Relaxed structures: HfSe2Cl2

In HfSe2Cl2, a fraction x of the Cl atoms was replaced by Br. Every composition used one cell of 10 atoms with 4 of these sites, and the atoms and the lattice relaxed.

HfSe2Cl2 (P-1), relaxed in HSE06+D3(BJ) (our DFT code):
{"group": "P-1", "cell": {"a": 6.359, "b": 6.784, "c": 6.985, "alpha": 90.15, "beta": 112.53, "gamma": 117.66}, "sites": [["Cl", "2i", 0.157, 0.9861, 0.2334], ["Cl", "2i", 0.2786, 0.8778, 0.7664], ["Hf", "2i", 0.3545, 0.2122, 0.0001], ["Se", "2i", 0.2675, 0.5324, 0.1283], ["Se", "2i", 0.3202, 0.4202, 0.6636]]}

HfSe2Cl2 (P-1), relaxed in LDA (SIESTA):
{"group": "P-1", "cell": {"a": 6.291, "b": 6.719, "c": 6.907, "alpha": 91.57, "beta": 111.53, "gamma": 117.76}, "sites": [["Cl", "2i", 0.1561, 0.9897, 0.2325], ["Cl", "2i", 0.278, 0.8713, 0.7667], ["Hf", "2i", 0.3539, 0.2109, 0.0002], ["Se", "2i", 0.2599, 0.5336, 0.1252], ["Se", "2i", 0.3136, 0.4104, 0.6579]]}

Hf2Se4BrCl3 (P1), relaxed in rVV10 (our DFT code):
10
Lattice="6.567 0.0512 0.1203 3.3268 6.1869 -0.0701 2.8081 1.5582 6.4655" pbc="T T T"
Hf 1.655 1.336 0.022
Hf 8.232 4.91 0.059
Se 3.6 3.116 0.82
Cl 6.16 5.833 1.487
Cl 6.116 0.486 1.574
Se 8.19 3.199 2.276
Se 4.468 4.615 4.276
Br 6.644 7.248 4.773
Cl 6.559 2 5.069
Se 9.079 4.68 5.757

Hf2Se4BrCl3 (P1), relaxed in HSE06+D3(BJ) (our DFT code):
10
Lattice="6.4262 0.049 0.1322 3.2548 6.0592 -0.0972 2.7621 1.4878 6.3439" pbc="T T T"
Hf 1.618 1.308 0.019
Hf 8.057 4.809 0.045
Se 3.53 3.055 0.805
Cl 6.032 5.716 1.441
Cl 5.992 0.483 1.569
Se 8.024 3.148 2.225
Se 4.38 4.463 4.188
Br 6.503 7.057 4.657
Cl 6.424 1.91 4.971
Se 8.893 4.542 5.629

HfSe2BrCl (P1), relaxed in rVV10 (our DFT code):
10
Lattice="6.6407 0.0063 -0.0044 3.3223 6.2004 -0.0239 2.7029 1.6653 6.5305" pbc="T T T"
Hf 1.65 1.335 0.003
Se 3.638 3.097 0.768
Cl 6.197 5.768 1.416
Br 6.14 0.484 1.634
Se 8.347 3.111 2.16
Se 4.354 4.74 4.351
Br 6.471 2.113 4.883
Cl 6.472 7.423 5.075
Se 9.041 4.77 5.714
Hf 11.018 6.52 6.507

HfSe2BrCl (P1), relaxed in HSE06+D3(BJ) (our DFT code):
10
Lattice="6.4951 0.0079 -0.0046 3.2511 6.0735 -0.0504 2.6438 1.6027 6.3893" pbc="T T T"
Hf 1.614 1.306 -0.003
Se 3.566 3.037 0.758
Cl 6.075 5.656 1.376
Br 6.021 0.478 1.599
Se 8.169 3.062 2.096
Se 4.249 4.606 4.245
Br 6.321 2.039 4.777
Cl 6.323 7.234 4.921
Se 8.834 4.642 5.559
Hf 10.776 6.361 6.343

HfSe2BrCl (P1), relaxed in LDA (SIESTA):
10
Lattice="6.4238 0.0012 -0.0433 3.2095 6.014 -0.0357 2.5743 1.6215 6.3304" pbc="T T T"
Hf 8.039 4.714 -0.065
Hf 1.595 1.287 -0.005
Se 3.563 3.006 0.717
Cl 6.002 5.583 1.349
Br 5.955 0.466 1.555
Se 8.07 3.011 2.085
Se 4.176 4.609 4.177
Br 6.205 2.053 4.705
Cl 6.202 7.204 4.895
Se 8.657 4.628 5.513

Hf2Se4Br3Cl (P1), relaxed in rVV10 (our DFT code):
10
Lattice="6.7324 -0.0319 -0.0633 3.3327 6.2106 -0.0254 2.673 1.6867 6.5199" pbc="T T T"
Se 3.664 3.087 0.722
Br 6.228 0.474 1.546
Br 6.244 5.71 1.538
Se 8.481 3.073 2.077
Se 4.308 4.775 4.321
Br 6.47 2.113 4.857
Cl 6.445 7.466 5.043
Se 9.101 4.774 5.65
Hf 11.102 6.507 6.427
Hf 4.32 3.034 6.495

Hf2Se4Br3Cl (P1), relaxed in HSE06+D3(BJ) (our DFT code):
10
Lattice="6.578 -0.0257 -0.0705 3.2611 6.0832 -0.0521 2.6044 1.6288 6.3748" pbc="T T T"
Se 3.592 3.028 0.713
Br 6.101 0.472 1.506
Br 6.12 5.603 1.483
Se 8.294 3.023 2.008
Se 4.195 4.647 4.214
Br 6.304 2.047 4.74
Cl 6.285 7.281 4.889
Se 8.875 4.655 5.483
Hf 4.217 2.946 6.343
Hf 10.839 6.357 6.256

HfSe2Br2 (P-1), relaxed in rVV10 (our DFT code):
{"group": "P-1", "cell": {"a": 6.811, "b": 7.121, "c": 7.306, "alpha": 90.99, "beta": 112.14, "gamma": 118.52}, "sites": [["Br", "2i", 0.1646, 0.9856, 0.2421], ["Br", "2i", 0.2621, 0.8597, 0.757], ["Hf", "2i", 0.3577, 0.2203, 0.9988], ["Se", "2i", 0.2729, 0.532, 0.1184], ["Se", "2i", 0.3309, 0.4152, 0.6688]]}

HfSe2Br2 (P-1), relaxed in HSE06+D3(BJ) (our DFT code):
{"group": "P-1", "cell": {"a": 6.649, "b": 6.963, "c": 7.137, "alpha": 90.81, "beta": 112.02, "gamma": 118.44}, "sites": [["Br", "2i", 0.1622, 0.9843, 0.243], ["Br", "2i", 0.2644, 0.8607, 0.7569], ["Hf", "2i", 0.3575, 0.2197, 0.9986], ["Se", "2i", 0.2725, 0.5321, 0.1215], ["Se", "2i", 0.3339, 0.4179, 0.6693]]}

HfSe2Br2 (P-1), relaxed in LDA (SIESTA):
{"group": "P-1", "cell": {"a": 6.579, "b": 6.904, "c": 7.063, "alpha": 68.12, "beta": 68.38, "gamma": 61.56}, "sites": [["Br", "2i", 0.1759, 0.986, 0.7568], ["Br", "2i", 0.4048, 0.86, 0.2435], ["Hf", "2i", 0.1381, 0.2189, 0.0011], ["Se", "2i", 0.0843, 0.5861, 0.6636], ["Se", "2i", 0.2676, 0.4693, 0.1158]]}
